Relaxed structures: InS

In InS, a fraction x of the S atoms was replaced by Se. Every composition used one cell of 8 atoms with 4 of these sites, and the atoms and the lattice relaxed.

In2SeS (Pmn21), relaxed in PBEsol:
{"group": "Pmn2_1", "cell": {"a": 4.038, "b": 4.465, "c": 10.846}, "sites": [["In", "2a", 0, 0.6514, 0.8787], ["In", "2a", 0, 0.8819, 0.1176], ["S", "2a", 0, 0.7632, 0.6504], ["Se", "2a", 0, 0.7415, 0.3533]]}

In4Se3S (Pm), relaxed in PBEsol:
{"group": "Pm", "cell": {"a": 4.467, "b": 4.083, "c": 10.951, "beta": 90.41}, "sites": [["In", "1a", 0.108, 0, 0.8829], ["In", "1a", 0.8984, 0, 0.1237], ["In", "1b", 0.367, 0.5, 0.3809], ["In", "1b", 0.6072, 0.5, 0.6164], ["S", "1a", 0.0157, 0, 0.3497], ["Se", "1a", 0.9967, 0, 0.6452], ["Se", "1b", 0.4999, 0.5, 0.8533], ["Se", "1b", 0.5071, 0.5, 0.148]]}
